Relaxed structures from a DFT study of Sb on Se's site in GeAsSe (Pnna)

They can include metastable forms and reference structures, such as a clean host or a free molecule. Learned potentials proposed many of the starting structures, and made any amorphous part.

A periodic cell (As16Ge16SbSe15, charge -1), relaxed in r2SCAN+rVV10:
48
Lattice="10.1717 0 0 0 10.1885 0 0 0 11.9088" pbc="T T T"
Se 0.296 8.614 1.218
Se 2.187 1.53 1.307
Se 7.264 1.636 1.292
Se 5.412 8.618 1.256
As 3.004 5.854 1.518
As 8.085 5.904 1.511
As 4.751 4.142 1.55
As 9.854 4.197 1.567
Ge 6.316 0.03 2.759
Ge 1.25 10.11 2.77
Ge 4.033 7.589 2.912
Ge 3.614 2.483 2.97
Ge 8.712 2.538 2.96
Ge 9.152 7.603 2.963
Ge 6.41 5.068 3.124
Ge 1.317 5.121 3.21
As 7.95 9.27 4.302
As 4.678 0.829 4.369
As 9.73 0.805 4.36
As 2.855 9.162 4.39
Se 2.238 3.454 4.625
Se 7.34 3.527 4.649
Se 5.474 6.673 4.587
Sb 0.504 6.862 4.908
Se 7.966 6.71 7.232
Se 4.717 3.514 7.267
Se 9.823 3.51 7.256
Se 2.953 6.698 7.3
As 2.152 0.921 7.502
As 7.239 0.909 7.502
As 0.4 9.348 7.513
As 5.485 9.349 7.493
Ge 8.886 5.115 8.715
Ge 3.807 5.078 8.788
Ge 6.134 2.571 8.942
Ge 6.554 7.649 8.922
Ge 1.496 7.662 8.93
Ge 1.031 2.565 8.955
Ge 3.808 0.022 9.108
Ge 8.882 0.016 9.124
As 0.364 5.993 10.329
As 2.101 4.256 10.39
As 7.222 4.268 10.36
As 5.461 5.981 10.366
Se 4.695 1.631 10.6
Se 9.762 1.633 10.61
Se 2.893 8.626 10.6
Se 7.967 8.604 10.595

A periodic cell (As16Ge16SbSe15, charge +1), relaxed in r2SCAN+rVV10:
48
Lattice="10.1717 0 0 0 10.1885 0 0 0 11.9088" pbc="T T T"
Se 0.003 8.714 1.121
Se 2.123 1.695 1.193
Se 5.653 8.579 1.166
As 3.068 5.642 1.342
Se 7.22 1.625 1.466
As 4.856 3.98 1.584
As 9.812 4.208 1.727
As 8.07 5.93 1.72
Ge 0.97 0.134 2.495
Ge 4.15 7.428 2.561
Ge 6.302 10.126 2.856
Ge 3.563 2.402 2.992
Ge 9.155 7.696 3.045
Ge 8.637 2.577 3.151
Ge 1.441 5.132 3.178
Ge 6.349 5.034 3.256
As 2.672 9.014 3.721
As 4.39 0.526 4.406
As 9.759 0.828 4.441
Se 5.273 6.716 4.543
As 7.95 9.29 4.468
Se 2.264 3.473 4.657
Se 7.213 3.501 4.819
Sb 0.926 7.164 4.844
Se 9.833 3.556 7.227
Se 7.922 6.64 7.195
Se 4.736 3.512 7.339
Se 3.037 6.775 7.4
As 2.213 0.933 7.549
As 7.22 0.927 7.516
As 5.461 9.36 7.535
As 0.465 9.367 7.554
Ge 8.891 5.123 8.724
Ge 3.843 5.086 8.846
Ge 1.036 2.591 8.924
Ge 6.566 7.644 8.892
Ge 6.168 2.577 9.009
Ge 1.526 7.696 9.011
Ge 8.892 0.03 9.09
Ge 3.829 0.043 9.201
As 0.365 6.001 10.343
As 2.09 4.257 10.377
As 7.272 4.277 10.409
As 5.521 5.992 10.391
Se 8.028 8.564 10.524
Se 9.757 1.655 10.58
Se 4.749 1.64 10.678
Se 2.875 8.676 10.703

A periodic cell (As16Ge16SbSe15, atomic moments summing to 0.5 μB), relaxed in r2SCAN+rVV10:
48
Lattice="10.1717 0 0 0 10.1885 0 0 0 11.9088" pbc="T T T"
Se 0.286 8.591 1.228
Se 5.465 8.605 1.22
Se 2.167 1.583 1.275
Se 7.247 1.638 1.321
As 3 5.836 1.487
As 4.754 4.132 1.568
As 9.831 4.191 1.6
As 8.068 5.909 1.566
Ge 1.208 10.169 2.709
Ge 6.318 0.004 2.757
Ge 4.055 7.582 2.836
Ge 3.595 2.475 2.969
Ge 8.686 2.539 3
Ge 9.119 7.632 2.973
Ge 1.339 5.092 3.187
Ge 6.384 5.062 3.167
As 2.834 9.162 4.269
As 7.947 9.291 4.339
As 4.623 0.772 4.378
As 9.745 0.82 4.383
Se 2.237 3.454 4.637
Se 5.426 6.698 4.581
Se 7.299 3.506 4.685
Sb 0.579 6.897 4.905
Se 9.835 3.535 7.241
Se 7.948 6.681 7.247
Se 4.734 3.517 7.283
Se 2.995 6.741 7.335
As 2.175 0.921 7.513
As 7.241 0.917 7.503
As 0.422 9.357 7.535
As 5.486 9.352 7.521
Ge 8.9 5.112 8.732
Ge 3.834 5.088 8.797
Ge 1.047 2.577 8.939
Ge 6.565 7.659 8.936
Ge 6.146 2.57 8.957
Ge 1.512 7.676 8.962
Ge 3.811 0.027 9.142
Ge 8.886 0.026 9.118
As 0.376 5.998 10.344
As 2.112 4.262 10.375
As 7.243 4.263 10.371
As 5.492 5.981 10.376
Se 4.711 1.636 10.619
Se 9.766 1.654 10.593
Se 2.89 8.641 10.643
Se 7.999 8.601 10.59

A periodic cell (As16Ge16SbSe15, charge +1), relaxed in r2SCAN+rVV10:
48
Lattice="10.1717 0 0 0 10.1885 0 0 0 11.9088" pbc="T T T"
Se 2.098 1.341 1.222
Se 7.443 1.519 1.217
Se 5.573 8.553 1.193
As 4.713 4.078 1.377
As 3.051 5.866 1.399
As 9.816 4.19 1.492
As 8.014 5.862 1.472
Se 0.559 8.114 2.015
Ge 6.411 10.186 2.677
Ge 3.574 2.42 2.769
Ge 4.14 7.59 2.831
Ge 8.765 2.506 2.935
Ge 6.322 4.923 3.026
Ge 1.385 5.014 3.029
Ge 1.345 10.166 2.992
Ge 8.675 7.417 3.272
As 4.787 0.919 4.258
As 3.154 9.269 4.399
As 9.758 0.859 4.474
Se 2.236 3.378 4.49
Se 5.483 6.561 4.521
As 7.896 9.395 4.467
Se 7.294 3.437 4.566
Sb 0.723 7.005 4.577
Se 4.684 3.497 7.225
Se 9.808 3.567 7.162
Se 2.868 6.704 7.208
Se 7.955 6.682 7.181
As 2.168 0.914 7.463
As 7.186 0.932 7.463
As 5.46 9.337 7.478
As 0.399 9.367 7.465
Ge 3.785 5.107 8.694
Ge 8.859 5.104 8.684
Ge 1.037 2.6 8.849
Ge 6.081 2.573 8.927
Ge 1.455 7.666 8.887
Ge 6.589 7.675 8.874
Ge 8.869 0.052 9.036
Ge 3.787 0.007 9.1
As 2.094 4.277 10.299
As 7.181 4.282 10.315
As 0.34 5.993 10.284
As 5.45 6.021 10.274
Se 9.767 1.669 10.5
Se 8.033 8.612 10.526
Se 4.677 1.605 10.594
Se 2.861 8.587 10.567

A periodic cell (As16Ge16SbSe15, atomic moments summing to 0.5 μB), relaxed in r2SCAN+rVV10:
48
Lattice="10.1717 0 0 0 10.1885 0 0 0 11.9088" pbc="T T T"
Se 2.168 1.512 1.237
Se 5.473 8.575 1.214
Se 7.253 1.606 1.287
Se 0.331 8.495 1.275
As 4.739 4.103 1.534
As 2.999 5.825 1.481
As 8.049 5.891 1.547
As 9.819 4.178 1.554
Ge 1.232 10.124 2.718
Ge 6.326 10.172 2.736
Ge 4.064 7.562 2.841
Ge 3.587 2.433 2.921
Ge 8.694 2.515 2.96
Ge 9.1 7.58 2.997
Ge 6.369 5.021 3.137
Ge 1.325 5.056 3.156
As 2.88 9.165 4.282
As 7.948 9.281 4.328
As 4.643 0.772 4.362
As 9.75 0.799 4.354
Se 2.222 3.396 4.59
Se 5.43 6.649 4.573
Se 7.307 3.477 4.651
Sb 0.523 6.799 4.926
Se 9.842 3.571 7.212
Se 7.947 6.713 7.244
Se 4.741 3.549 7.26
Se 3.01 6.779 7.326
As 2.179 0.943 7.481
As 7.231 0.932 7.483
As 0.424 9.381 7.522
As 5.482 9.364 7.512
Ge 8.901 5.133 8.716
Ge 3.846 5.118 8.78
Ge 1.05 2.601 8.907
Ge 6.142 2.589 8.936
Ge 6.571 7.691 8.945
Ge 1.514 7.7 8.951
Ge 3.804 0.052 9.123
Ge 8.882 0.051 9.094
As 2.118 4.281 10.349
As 0.38 6.016 10.325
As 7.248 4.272 10.354
As 5.502 5.997 10.368
Se 4.697 1.667 10.597
Se 9.76 1.688 10.558
Se 8.014 8.634 10.589
Se 2.88 8.675 10.633

A periodic cell (As16Ge16SbSe15, charge -1), relaxed in r2SCAN+rVV10:
48
Lattice="10.1717 0 0 0 10.1885 0 0 0 11.9088" pbc="T T T"
Se 0.22 8.642 1.181
Se 2.183 1.488 1.296
Se 7.224 1.61 1.342
Se 5.435 8.586 1.295
As 3.023 5.804 1.472
As 8.042 5.89 1.537
As 4.756 4.076 1.568
As 9.81 4.173 1.554
Ge 6.284 0.013 2.829
Ge 1.214 10.086 2.754
Ge 4.006 7.547 2.896
Ge 9.124 7.609 2.946
Ge 3.598 2.425 2.983
Ge 8.698 2.518 2.982
Ge 1.313 5.114 3.144
Ge 6.38 5.039 3.153
As 7.954 9.26 4.34
As 4.629 0.789 4.409
As 9.739 0.8 4.384
As 2.754 9.057 4.38
Se 2.195 3.448 4.585
Se 5.406 6.629 4.603
Se 7.363 3.537 4.678
Sb 0.533 6.892 4.847
Se 9.83 3.481 7.25
Se 7.959 6.66 7.228
Se 4.699 3.473 7.263
Se 2.948 6.673 7.314
As 2.137 0.868 7.518
As 7.212 0.854 7.496
As 0.386 9.299 7.498
As 5.458 9.291 7.472
Ge 8.884 5.076 8.714
Ge 3.804 5.042 8.787
Ge 6.127 2.533 8.934
Ge 1.494 7.641 8.939
Ge 6.55 7.612 8.904
Ge 1.025 2.531 8.956
Ge 3.814 10.175 9.114
Ge 8.879 10.177 9.104
As 7.21 4.233 10.348
As 0.359 5.966 10.328
As 2.093 4.226 10.388
As 5.46 5.952 10.359
Se 4.699 1.6 10.604
Se 9.747 1.601 10.604
Se 2.885 8.607 10.612
Se 7.966 8.571 10.569

A periodic cell (As32Ge32SbSe31, atomic moments summing to 0.5 μB), relaxed in r2SCAN+rVV10:
96
Lattice="10.1717 10.1885 0 10.1717 -10.1885 0 10.1717 0 -11.9088" pbc="T T T"
Se 15.617 -1.629 -10.627
Se 20.665 -1.629 -10.634
Se 25.81 -1.61 -10.636
Se 12.353 1.536 -10.64
Se 17.42 1.603 -10.629
Se 22.529 1.563 -10.625
Se 27.608 1.569 -10.585
Se 20.702 8.554 -10.606
As 13.125 -4.264 -10.362
As 23.305 -4.309 -10.401
As 14.899 4.162 -10.384
As 19.953 4.204 -10.363
As 18.204 5.945 -10.366
As 14.871 -6.009 -10.344
As 19.97 -5.987 -10.342
As 18.209 -4.239 -10.346
Ge 16.498 0 -9.162
Ge 21.57 -0.024 -9.172
Ge 11.438 -0.028 -9.129
Ge 26.688 -0.028 -9.11
Ge 24.384 -2.602 -9.009
Ge 13.766 2.495 -8.982
Ge 18.835 2.537 -8.953
Ge 18.859 -7.657 -8.934
Ge 14.208 -2.569 -8.949
Ge 19.279 -2.555 -8.902
Ge 23.925 2.505 -8.936
Ge 19.29 7.618 -8.931
Ge 16.535 -5.107 -8.753
Ge 16.531 5.071 -8.765
Ge 21.616 5.078 -8.756
Ge 21.643 -5.1 -8.74
As 23.223 -0.964 -7.595
As 18.144 -0.852 -7.563
As 8.026 -0.887 -7.509
As 13.112 -0.893 -7.525
As 24.997 0.817 -7.512
As 9.781 0.854 -7.515
As 14.855 0.852 -7.543
As 19.924 0.859 -7.543
Se 17.452 -6.696 -7.264
Se 10.537 -3.517 -7.265
Se 15.606 -3.519 -7.269
Se 12.377 3.434 -7.314
Se 17.446 3.495 -7.271
Se 22.516 3.473 -7.279
Se 15.605 6.675 -7.297
Sb 20.884 -3.335 -6.979
Se 14.886 -6.686 -4.654
Se 18.137 -3.514 -4.661
Se 9.829 3.528 -4.673
Se 19.967 3.493 -4.653
Se 7.964 -3.517 -4.643
Se 13.066 -3.503 -4.646
Se 14.896 3.507 -4.633
Se 13.168 6.725 -4.571
As 5.473 -0.881 -4.394
As 10.562 -0.878 -4.411
As 15.649 -0.869 -4.413
As 20.742 -0.87 -4.381
As 7.217 0.869 -4.415
As 12.311 0.867 -4.418
As 17.395 0.876 -4.408
As 22.486 0.875 -4.41
Ge 8.89 -5.101 -3.16
Ge 13.973 -5.097 -3.163
Ge 8.897 5.098 -3.17
Ge 14.014 5.081 -3.108
Ge 11.212 -7.637 -2.984
Ge 6.575 -2.55 -2.966
Ge 11.66 -2.543 -2.98
Ge 16.739 -2.536 -2.983
Ge 6.131 2.553 -2.989
Ge 11.231 2.558 -2.998
Ge 16.312 2.55 -2.97
Ge 11.68 7.655 -2.951
Ge 3.81 0.013 -2.793
Ge 8.896 0.008 -2.812
Ge 13.984 0.008 -2.804
Ge 19.062 0.014 -2.794
As 12.302 -5.961 -1.554
As 10.555 -4.216 -1.563
As 15.646 -4.217 -1.569
As 7.229 4.229 -1.562
As 10.56 5.973 -1.561
As 12.305 4.224 -1.541
As 17.414 4.214 -1.533
As 15.676 5.964 -1.519
Se 9.799 -8.579 -1.308
Se 7.992 -1.577 -1.318
Se 13.07 -1.581 -1.318
Se 18.161 -1.594 -1.323
Se 2.886 -1.549 -1.284
Se 4.712 1.618 -1.315
Se 9.792 1.625 -1.34
Se 14.886 1.602 -1.311

A periodic cell (As32Ge32SbSe31, charge -1), relaxed in r2SCAN+rVV10:
96
Lattice="10.1717 10.1885 0 10.1717 -10.1885 0 10.1717 0 -11.9088" pbc="T T T"
Se 20.6 -1.554 -10.689
Se 15.592 -1.614 -10.637
Se 25.786 -1.62 -10.595
Se 12.358 1.528 -10.647
Se 22.516 1.549 -10.577
Se 17.411 1.602 -10.629
Se 27.616 1.573 -10.597
Se 20.7 8.553 -10.613
As 19.974 -5.971 -10.362
As 13.129 -4.279 -10.36
As 23.308 -4.311 -10.4
As 18.214 -4.232 -10.379
As 14.897 4.16 -10.395
As 19.951 4.193 -10.361
As 18.201 5.936 -10.37
As 14.874 -6.023 -10.339
Ge 16.5 -0.007 -9.161
Ge 21.571 -0.077 -9.138
Ge 11.433 -0.027 -9.135
Ge 26.666 0.002 -9.102
Ge 18.864 -7.639 -8.951
Ge 14.202 -2.572 -8.954
Ge 24.347 -2.613 -8.966
Ge 13.76 2.503 -8.983
Ge 18.841 2.517 -8.952
Ge 19.312 -2.563 -8.92
Ge 23.945 2.49 -8.912
Ge 19.281 7.617 -8.94
Ge 16.554 -5.101 -8.77
Ge 16.526 5.061 -8.771
Ge 21.618 5.066 -8.754
Ge 21.629 -5.061 -8.732
As 18.138 -0.881 -7.575
As 14.85 0.851 -7.552
As 23.164 -1.03 -7.513
As 8.016 -0.886 -7.525
As 13.106 -0.892 -7.532
As 19.909 0.833 -7.538
As 25.009 0.821 -7.509
As 9.769 0.857 -7.532
Se 17.489 -6.661 -7.268
Se 10.53 -3.52 -7.274
Se 15.62 -3.51 -7.287
Se 12.366 3.442 -7.328
Se 17.445 3.483 -7.279
Se 22.529 3.483 -7.265
Se 15.601 6.644 -7.286
Sb 20.885 -3.295 -7.009
Se 14.875 -6.691 -4.655
Se 18.152 -3.482 -4.653
Se 9.812 3.507 -4.659
Se 7.966 -3.524 -4.641
Se 13.058 -3.51 -4.641
Se 14.884 3.491 -4.63
Se 19.964 3.49 -4.646
Se 13.141 6.692 -4.597
As 5.474 -0.883 -4.408
As 10.559 -0.876 -4.399
As 15.641 -0.869 -4.403
As 20.727 -0.871 -4.387
As 7.217 0.868 -4.415
As 12.305 0.872 -4.403
As 17.388 0.872 -4.402
As 22.476 0.873 -4.414
Ge 8.889 -5.105 -3.152
Ge 13.97 -5.102 -3.157
Ge 8.888 5.102 -3.178
Ge 14 5.074 -3.115
Ge 11.209 -7.642 -2.975
Ge 6.565 -2.556 -2.973
Ge 11.658 -2.544 -2.972
Ge 16.729 -2.548 -2.977
Ge 16.307 2.546 -2.964
Ge 6.129 2.554 -2.993
Ge 11.21 2.553 -2.981
Ge 11.67 7.642 -2.973
Ge 3.807 0.006 -2.808
Ge 8.887 0.006 -2.802
Ge 13.98 0.007 -2.796
Ge 19.053 0.008 -2.785
As 10.552 -4.216 -1.554
As 15.634 -4.223 -1.553
As 7.221 4.232 -1.563
As 10.554 5.97 -1.567
As 12.298 -5.963 -1.545
As 12.296 4.221 -1.534
As 17.403 4.217 -1.529
As 15.661 5.962 -1.523
Se 9.788 -8.579 -1.301
Se 2.887 -1.567 -1.307
Se 7.979 -1.588 -1.317
Se 13.067 -1.584 -1.31
Se 18.135 -1.585 -1.308
Se 4.71 1.609 -1.323
Se 9.787 1.61 -1.318
Se 14.879 1.602 -1.301

A periodic cell (As16Ge16SbSe15, charge +1), relaxed in r2SCAN+rVV10:
48
Lattice="10.1717 0 0 0 10.1885 0 0 0 11.9088" pbc="T T T"
Se 5.525 8.604 1.236
Se 2.073 1.387 1.292
Se 7.403 1.548 1.268
As 4.695 4.096 1.43
As 9.799 4.195 1.525
As 3.035 5.881 1.462
As 7.999 5.872 1.488
Se 0.544 8.165 2.015
Ge 6.366 0.037 2.732
Ge 3.547 2.459 2.843
Ge 4.119 7.622 2.88
Ge 1.314 0.006 3.041
Ge 8.734 2.529 2.98
Ge 1.351 5.038 3.069
Ge 6.313 4.953 3.058
Ge 8.649 7.463 3.257
As 4.755 0.954 4.327
As 3.125 9.302 4.446
As 9.726 0.884 4.52
As 7.874 9.411 4.491
Se 2.213 3.435 4.554
Se 7.289 3.488 4.616
Se 5.488 6.604 4.551
Sb 0.674 7.055 4.588
Se 9.807 3.574 7.212
Se 2.863 6.718 7.246
Se 7.952 6.691 7.227
Se 4.678 3.513 7.268
As 2.15 0.92 7.513
As 7.179 0.937 7.518
As 5.449 9.344 7.51
As 0.384 9.373 7.49
Ge 3.772 5.121 8.735
Ge 8.858 5.114 8.729
Ge 1.034 2.611 8.904
Ge 1.452 7.687 8.918
Ge 6.586 7.694 8.915
Ge 6.072 2.586 8.971
Ge 3.788 0.025 9.14
Ge 8.878 0.066 9.08
As 0.345 6.011 10.32
As 5.442 6.034 10.306
As 2.091 4.287 10.353
As 7.173 4.295 10.354
Se 4.673 1.621 10.642
Se 9.758 1.689 10.553
Se 2.852 8.609 10.604
Se 8.027 8.636 10.572

A periodic cell (As16Ge16SbSe15, charge +1), relaxed in r2SCAN+rVV10:
48
Lattice="10.1717 0 0 0 10.1885 0 0 0 11.9088" pbc="T T T"
Se 0.123 8.623 1.124
Se 2.211 1.608 1.205
Se 5.575 8.573 1.179
Se 7.195 1.595 1.411
As 3.045 5.653 1.395
As 4.829 3.986 1.589
As 9.829 4.182 1.706
As 8.072 5.895 1.681
Ge 1.038 0.071 2.508
Ge 4.131 7.42 2.637
Ge 6.291 10.119 2.837
Ge 3.582 2.39 3.019
Ge 9.166 7.649 3.006
Ge 8.632 2.533 3.077
Ge 6.359 5.012 3.235
Ge 1.42 5.102 3.21
As 2.678 8.989 3.828
As 9.763 0.808 4.388
As 7.97 9.267 4.404
As 4.449 0.553 4.456
Se 5.327 6.678 4.566
Se 2.244 3.431 4.666
Se 7.216 3.437 4.765
Sb 0.85 7.105 4.896
Se 9.842 3.567 7.214
Se 7.949 6.671 7.213
Se 4.767 3.55 7.303
Se 3.056 6.808 7.376
As 2.217 0.942 7.525
As 7.245 0.936 7.508
As 0.464 9.381 7.534
As 5.493 9.365 7.529
Ge 8.914 5.133 8.719
Ge 3.872 5.119 8.815
Ge 1.067 2.616 8.904
Ge 6.597 7.673 8.916
Ge 6.181 2.6 8.974
Ge 1.539 7.716 8.988
Ge 8.918 0.059 9.092
Ge 3.844 0.057 9.168
As 0.397 6.011 10.327
As 2.133 4.276 10.357
As 7.283 4.288 10.389
As 5.535 6.007 10.387
Se 8.046 8.613 10.546
Se 4.755 1.663 10.637
Se 9.808 1.676 10.574
Se 2.899 8.691 10.675

A periodic cell (As32Ge32SbSe31, charge +1), relaxed in r2SCAN+rVV10:
96
Lattice="10.1717 10.1885 0 10.1717 -10.1885 0 10.1717 0 -11.9088" pbc="T T T"
Se 20.449 -1.564 -10.784
Se 25.916 -1.589 -10.743
Se 22.526 1.651 -10.715
As 23.331 -4.452 -10.568
Se 15.63 -1.675 -10.578
Se 12.304 1.53 -10.597
Se 17.408 1.567 -10.581
Se 20.665 8.533 -10.578
Se 27.556 1.581 -10.492
As 14.942 4.04 -10.417
As 18.185 5.937 -10.352
As 14.879 -6.06 -10.272
As 13.13 -4.314 -10.33
As 19.92 4.187 -10.343
As 19.968 -5.998 -10.214
As 18.211 -4.259 -10.195
Ge 21.369 0.089 -9.426
Ge 24.449 -2.721 -9.297
Ge 11.414 -0.061 -9.1
Ge 26.665 -0.08 -9.06
Ge 16.484 -0.035 -9.111
Ge 13.757 2.458 -8.964
Ge 14.203 -2.612 -8.911
Ge 19.321 -2.499 -8.876
Ge 23.875 2.449 -8.888
Ge 18.79 2.55 -8.907
Ge 19.272 7.59 -8.894
Ge 18.835 -7.689 -8.825
Ge 16.505 5.041 -8.779
Ge 21.746 -5.046 -8.746
Ge 21.593 5.051 -8.736
Ge 16.507 -5.157 -8.635
As 23.059 -1.11 -8.108
As 19.948 0.861 -7.558
As 13.087 -0.935 -7.501
As 18.154 -0.846 -7.514
As 24.824 0.624 -7.468
As 9.77 0.799 -7.459
As 14.822 0.814 -7.511
As 8.003 -0.929 -7.445
Se 15.497 6.694 -7.402
Se 22.437 3.409 -7.256
Se 12.455 3.513 -7.286
Se 17.374 -6.79 -7.165
Se 10.532 -3.541 -7.235
Se 15.577 -3.539 -7.195
Se 17.401 3.511 -7.23
Sb 21.233 -3.037 -7.049
Se 18.177 -3.539 -4.671
Se 9.848 3.522 -4.671
Se 19.94 3.473 -4.662
Se 14.863 -6.712 -4.645
Se 7.921 -3.543 -4.649
Se 13.05 -3.516 -4.635
Se 14.891 3.498 -4.604
Se 13.178 6.723 -4.505
As 5.423 -0.897 -4.367
As 10.547 -0.892 -4.391
As 15.642 -0.878 -4.411
As 7.179 0.841 -4.401
As 12.305 0.843 -4.408
As 22.488 0.848 -4.386
As 17.39 0.866 -4.405
As 20.744 -0.888 -4.349
Ge 8.873 -5.113 -3.166
Ge 13.966 -5.109 -3.16
Ge 8.911 5.078 -3.161
Ge 14.015 5.054 -3.059
Ge 11.194 -7.65 -3.001
Ge 6.539 -2.574 -2.968
Ge 11.646 -2.56 -2.967
Ge 16.757 -2.551 -3.011
Ge 6.118 2.54 -2.98
Ge 11.231 2.537 -2.989
Ge 16.314 2.534 -2.954
Ge 11.674 7.65 -2.894
Ge 8.866 -0.012 -2.809
Ge 13.979 -0.013 -2.793
Ge 19.053 0.014 -2.789
Ge 3.789 0.005 -2.742
As 12.284 -5.986 -1.571
As 10.538 -4.238 -1.562
As 15.654 -4.219 -1.587
As 7.226 4.217 -1.566
As 5.509 -4.242 -1.482
As 12.297 4.193 -1.513
As 17.42 4.198 -1.517
As 10.558 5.949 -1.527
Se 9.799 -8.585 -1.303
Se 7.933 -1.585 -1.318
Se 13.057 -1.6 -1.305
Se 18.184 -1.628 -1.342
Se 4.705 1.624 -1.29
Se 9.759 1.619 -1.345
Se 14.896 1.574 -1.298
Se 2.861 -1.545 -1.222

A periodic cell (As16Ge16SbSe15, charge +1), relaxed in r2SCAN+rVV10:
48
Lattice="10.1717 0 0 0 10.1885 0 0 0 11.9088" pbc="T T T"
Se 2.039 1.318 1.247
Se 5.462 8.433 1.236
Se 7.294 1.442 1.29
As 4.666 4.006 1.511
As 2.922 5.725 1.543
As 9.737 4.091 1.602
As 7.98 5.81 1.65
Se 0.388 8.129 1.697
Ge 6.341 10.023 2.738
Ge 3.537 2.279 2.844
Ge 4.031 7.466 2.88
Ge 1.183 10.017 2.873
Ge 8.644 2.399 2.996
Ge 1.273 4.892 3.196
Ge 6.266 4.879 3.155
Ge 8.939 7.341 3.316
As 4.673 0.71 4.339
As 2.94 9.128 4.332
As 9.695 0.732 4.461
As 7.89 9.224 4.462
Se 2.203 3.215 4.563
Se 5.362 6.512 4.609
Se 7.2 3.331 4.655
Sb 0.51 6.453 5.164
Se 9.9 3.97 6.938
Se 4.759 3.692 7.261
Se 7.928 6.91 7.289
As 2.22 0.992 7.408
Se 3.105 6.958 7.367
As 0.449 9.447 7.423
As 7.183 0.993 7.486
As 5.45 9.412 7.566
Ge 1.17 2.822 8.656
Ge 8.917 5.299 8.683
Ge 3.928 5.285 8.797
Ge 6.14 2.689 8.921
Ge 1.536 7.84 8.944
Ge 8.943 0.182 8.987
Ge 6.618 7.858 9.073
Ge 3.797 0.185 9.161
Se 9.776 2.004 10.259
As 7.313 4.35 10.31
As 2.161 4.378 10.267
As 0.427 6.117 10.287
As 5.573 6.091 10.424
Se 4.703 1.8 10.616
Se 8.139 8.848 10.62
Se 2.805 8.847 10.666

A periodic cell (As32Ge32SbSe31, atomic moments summing to 0.5 μB), relaxed in r2SCAN+rVV10:
96
Lattice="10.1717 10.1885 0 10.1717 -10.1885 0 10.1717 0 -11.9088" pbc="T T T"
Se 20.683 -1.658 -10.598
Se 15.631 -1.643 -10.618
Se 25.809 -1.626 -10.617
Se 12.358 1.523 -10.642
Se 22.531 1.544 -10.611
Se 17.431 1.588 -10.625
Se 27.606 1.557 -10.586
Se 20.706 8.539 -10.6
As 13.127 -4.272 -10.356
As 23.302 -4.31 -10.377
As 14.896 4.162 -10.376
As 19.954 4.197 -10.356
As 18.204 5.937 -10.358
As 14.872 -6.018 -10.341
As 19.973 -5.995 -10.34
As 18.211 -4.246 -10.339
Ge 16.511 -0.011 -9.154
Ge 11.443 -0.04 -9.13
Ge 21.582 -0.039 -9.145
Ge 26.693 -0.037 -9.102
Ge 24.389 -2.611 -8.98
Ge 13.772 2.481 -8.985
Ge 18.86 -7.668 -8.938
Ge 14.214 -2.579 -8.943
Ge 19.28 -2.576 -8.877
Ge 18.842 2.526 -8.948
Ge 23.929 2.496 -8.931
Ge 19.292 7.608 -8.921
Ge 16.532 5.059 -8.758
Ge 16.536 -5.119 -8.749
Ge 21.642 -5.122 -8.725
Ge 21.617 5.07 -8.75
As 23.244 -0.961 -7.567
As 8.032 -0.893 -7.501
As 13.117 -0.902 -7.522
As 18.15 -0.862 -7.546
As 9.787 0.848 -7.517
As 14.861 0.842 -7.54
As 25.009 0.817 -7.499
As 19.928 0.852 -7.528
Se 17.456 -6.708 -7.264
Se 10.537 -3.528 -7.255
Se 15.606 -3.534 -7.262
Se 12.38 3.405 -7.31
Se 17.446 3.478 -7.269
Se 22.518 3.465 -7.274
Se 15.615 6.659 -7.279
Sb 20.864 -3.379 -6.949
Se 14.888 -6.68 -4.651
Se 18.131 -3.508 -4.651
Se 9.827 3.535 -4.672
Se 7.967 -3.51 -4.629
Se 13.069 -3.497 -4.638
Se 14.902 3.52 -4.628
Se 19.971 3.501 -4.648
Se 13.174 6.74 -4.558
As 5.477 -0.882 -4.379
As 10.562 -0.877 -4.407
As 15.646 -0.869 -4.403
As 20.743 -0.866 -4.373
As 7.217 0.871 -4.409
As 12.309 0.87 -4.417
As 17.39 0.877 -4.4
As 22.486 0.88 -4.403
Ge 8.893 -5.099 -3.152
Ge 13.974 -5.094 -3.157
Ge 8.895 5.103 -3.165
Ge 14.017 5.09 -3.099
Ge 11.212 -7.633 -2.979
Ge 11.659 -2.541 -2.972
Ge 16.734 -2.534 -2.97
Ge 6.132 2.557 -2.986
Ge 11.231 2.565 -3
Ge 16.312 2.555 -2.966
Ge 6.581 -2.547 -2.948
Ge 11.68 7.662 -2.938
Ge 3.809 0.017 -2.786
Ge 8.897 0.013 -2.808
Ge 13.978 0.012 -2.799
Ge 19.06 0.016 -2.788
As 10.558 -4.215 -1.555
As 15.644 -4.218 -1.559
As 7.23 4.231 -1.556
As 10.558 5.976 -1.555
As 12.305 -5.96 -1.548
As 5.51 -4.226 -1.508
As 12.304 4.228 -1.538
As 17.419 4.213 -1.524
Se 9.795 -8.574 -1.303
Se 8.002 -1.569 -1.305
Se 13.066 -1.575 -1.311
Se 18.159 -1.589 -1.313
Se 2.887 -1.542 -1.273
Se 4.71 1.627 -1.31
Se 9.793 1.634 -1.34
Se 14.883 1.606 -1.308
